Relaxed structures: RhPdAs

A uniaxial stress strained RhPdAs along [100]. Positive strain is tensile. Indices refer to the conventional cell of the ordered crystal (P4/nmm). The atoms and the rest of the lattice relaxed, so that the only stress is the imposed one.

RhPdAs (P4/nmm), relaxed in LDA (our DFT code):
{"group": "P4/nmm", "origin": 2, "cell": {"a": 3.825, "c": 6.081}, "sites": [["As", "2c", 0.25, 0.25, 0.2451], ["Pd", "2c", 0.25, 0.25, 0.6336], ["Rh", "2a", 0.25, 0.75, 0]]}

RhPdAs (P4/nmm), -0.8% uniaxial strain along [100], relaxed in r2SCAN (our DFT code):
{"group": "Pmmn", "origin": 2, "cell": {"a": 3.856, "b": 3.902, "c": 6.182}, "sites": [["As", "2b", 0.25, 0.75, 0.7592], ["Pd", "2b", 0.25, 0.75, 0.3713], ["Rh", "2a", 0.25, 0.25, 0.9993]]}

RhPdAs (P4/nmm), -0.8% uniaxial strain along [100], relaxed in PBEsol (VASP):
{"group": "Pmmn", "origin": 2, "cell": {"a": 3.823, "b": 3.868, "c": 6.15}, "sites": [["As", "2b", 0.25, 0.75, 0.7552], ["Pd", "2b", 0.25, 0.75, 0.3671], ["Rh", "2a", 0.25, 0.25, 0.9994]]}

RhPdAs (P4/nmm), -0.8% uniaxial strain along [100], relaxed in LDA (our DFT code):
{"group": "Pmmn", "origin": 2, "cell": {"a": 3.794, "b": 3.84, "c": 6.093}, "sites": [["As", "2b", 0.25, 0.75, 0.7547], ["Pd", "2b", 0.25, 0.75, 0.3668], ["Rh", "2a", 0.25, 0.25, 0.9994]]}

RhPdAs (P4/nmm), -0.8% uniaxial strain along [100], relaxed in HSE06 (our DFT code):
{"group": "Pmmn", "origin": 2, "cell": {"a": 3.836, "b": 3.881, "c": 6.162}, "sites": [["As", "2b", 0.25, 0.75, 0.7616], ["Pd", "2b", 0.25, 0.75, 0.3738], ["Rh", "2a", 0.25, 0.25, 0.9992]]}

RhPdAs (P4/nmm), +0.8% uniaxial strain along [100], relaxed in r2SCAN (our DFT code):
{"group": "Pmmn", "origin": 2, "cell": {"a": 3.873, "b": 3.918, "c": 6.16}, "sites": [["As", "2b", 0.25, 0.75, 0.7597], ["Pd", "2b", 0.25, 0.75, 0.3708], ["Rh", "2a", 0.25, 0.25, 0.9993]]}

RhPdAs (P4/nmm), +0.8% uniaxial strain along [100], relaxed in PBEsol (VASP):
{"group": "Pmmn", "origin": 2, "cell": {"a": 3.839, "b": 3.884, "c": 6.128}, "sites": [["As", "2b", 0.25, 0.75, 0.7556], ["Pd", "2b", 0.25, 0.75, 0.3664], ["Rh", "2a", 0.25, 0.25, 0.9994]]}

RhPdAs (P4/nmm), +0.8% uniaxial strain along [100], relaxed in LDA (our DFT code):
{"group": "Pmmn", "origin": 2, "cell": {"a": 3.811, "b": 3.856, "c": 6.071}, "sites": [["As", "2b", 0.25, 0.75, 0.7551], ["Pd", "2b", 0.25, 0.75, 0.3661], ["Rh", "2a", 0.25, 0.25, 0.9994]]}

RhPdAs (P4/nmm), +0.8% uniaxial strain along [100], relaxed in HSE06 (our DFT code):
{"group": "Pmmn", "origin": 2, "cell": {"a": 3.852, "b": 3.898, "c": 6.142}, "sites": [["As", "2b", 0.25, 0.75, 0.7622], ["Pd", "2b", 0.25, 0.75, 0.3735], ["Rh", "2a", 0.25, 0.25, 0.9993]]}

RhPdAs (P4/nmm), +1.6% uniaxial strain along [100], relaxed in r2SCAN (our DFT code):
{"group": "Pmmn", "origin": 2, "cell": {"a": 3.859, "b": 3.949, "c": 6.15}, "sites": [["As", "2b", 0.25, 0.75, 0.76], ["Pd", "2b", 0.25, 0.75, 0.3706], ["Rh", "2a", 0.25, 0.25, 0.9987]]}

RhPdAs (P4/nmm), +1.6% uniaxial strain along [100], relaxed in PBEsol (VASP):
{"group": "Pmmn", "origin": 2, "cell": {"a": 3.824, "b": 3.915, "c": 6.118}, "sites": [["As", "2b", 0.25, 0.75, 0.7559], ["Pd", "2b", 0.25, 0.75, 0.3662], ["Rh", "2a", 0.25, 0.25, 0.9989]]}

RhPdAs (P4/nmm), +1.6% uniaxial strain along [100], relaxed in LDA (our DFT code):
{"group": "Pmmn", "origin": 2, "cell": {"a": 3.797, "b": 3.886, "c": 6.061}, "sites": [["As", "2b", 0.25, 0.75, 0.7553], ["Pd", "2b", 0.25, 0.75, 0.3658], ["Rh", "2a", 0.25, 0.25, 0.9989]]}

RhPdAs (P4/nmm), +1.6% uniaxial strain along [100], relaxed in HSE06 (our DFT code):
{"group": "Pmmn", "origin": 2, "cell": {"a": 3.838, "b": 3.929, "c": 6.134}, "sites": [["As", "2b", 0.25, 0.75, 0.7624], ["Pd", "2b", 0.25, 0.75, 0.3734], ["Rh", "2a", 0.25, 0.25, 0.9986]]}

RhPdAs (P4/nmm), +1.6% uniaxial strain along [100], other dimensions held, relaxed in r2SCAN (our DFT code):
{"group": "Pmmn", "origin": 2, "cell": {"a": 3.887, "b": 3.949, "c": 6.17}, "sites": [["As", "2b", 0.25, 0.75, 0.7609], ["Pd", "2b", 0.25, 0.75, 0.3715], ["Rh", "2a", 0.25, 0.25, 0.9991]]}

RhPdAs (P4/nmm), +1.6% uniaxial strain along [100], other dimensions held, relaxed in PBEsol (VASP):
{"group": "Pmmn", "origin": 2, "cell": {"a": 3.853, "b": 3.915, "c": 6.139}, "sites": [["As", "2b", 0.25, 0.75, 0.7566], ["Pd", "2b", 0.25, 0.75, 0.3669], ["Rh", "2a", 0.25, 0.25, 0.9993]]}

RhPdAs (P4/nmm), +1.6% uniaxial strain along [100], other dimensions held, relaxed in LDA (our DFT code):
{"group": "Pmmn", "origin": 2, "cell": {"a": 3.825, "b": 3.886, "c": 6.082}, "sites": [["As", "2b", 0.25, 0.75, 0.7561], ["Pd", "2b", 0.25, 0.75, 0.3665], ["Rh", "2a", 0.25, 0.25, 0.9992]]}

RhPdAs (P4/nmm), +1.6% uniaxial strain along [100], other dimensions held, relaxed in HSE06 (our DFT code):
{"group": "Pmmn", "origin": 2, "cell": {"a": 3.867, "b": 3.929, "c": 6.152}, "sites": [["As", "2b", 0.25, 0.75, 0.7633], ["Pd", "2b", 0.25, 0.75, 0.3741], ["Rh", "2a", 0.25, 0.25, 0.999]]}
